Computed properties of La2TiNbO7 (Ama2)

La2TiNbO7 was derived from La3NbO7 (Cmcm) by replacing 33.3% of the La by Y in an ordered pattern, then replacing Y by Ti.

Method
VASP relaxed the cell in LDA, with PBE PAW potentials (O, Ti_sv, Nb_sv, La), a 520 eV cutoff, Gaussian smearing of 0.1 eV. A copy was also relaxed with the machine-learned potential MACE-MPA-0.

Computing times, on virtual CPUs of a shared server
Method | k-points | One run
LDA (VASP) | 5×5×4 | 5 min on 16 CPUs
MACE-MPA-0 | n/a | under 1 s on 1 CPU
One run is the wall time to compute the 22-atom cell from scratch, at fixed geometry with those k-points, plus any analysis of its bands, orbitals and charges, which differs between methods.

The density of states is a broadened average over interpolated bands, and can be 20% or more from the value at the Fermi level itself. The orbitals' densities at the program's own Fermi level add up to more than the LDA density of states. Two such values in three are over 10% too low, and some by half. LDA often misses the gap of magnetic compounds like this one. The spins were started parallel, and another order may lie lower.

Structure
{"space_group": "Ama2 (No. 40)", "abc_angstrom": [7.42, 7.276, 10.465], "angles": [90, 90, 90], "sites": [["O", "4b", 0.25, 0.0739, 0.4814], ["O", "4b", 0.25, 0.0042, 0.8404], ["O", "4b", 0.75, 0.0425, 0.1322], ["O", "8c", 0.0035, 0.2986, 0.1346], ["O", "8c", 0.5593, 0.1888, 0.3735], ["Nb", "4a", 0, 0, 0.5139], ["Ti", "4b", 0.25, 0.24, 0.7522], ["La", "4b", 0.25, 0.203, 0.2712], ["La", "4a", 0, 0, 0.9925]]}

Properties
Property | LDA | MACE-MPA-0
Formation energy (eV/atom) | −3.496 | −3.255
Spin moment per atom (μB) | 0.09 | n/a
Volume per atom (Å³) | 12.84 | 14.49
Bulk modulus (GPa) | n/a | 97
Density of states within 0.4 eV of E_F (states/eV per atom) | 0.36 | n/a

It has no band gap in LDA, and the states at the Fermi level are mainly Ti d and Nb d.

Stability
At 0 K, MACE-MPA-0 finds no imaginary vibration at the zone centre.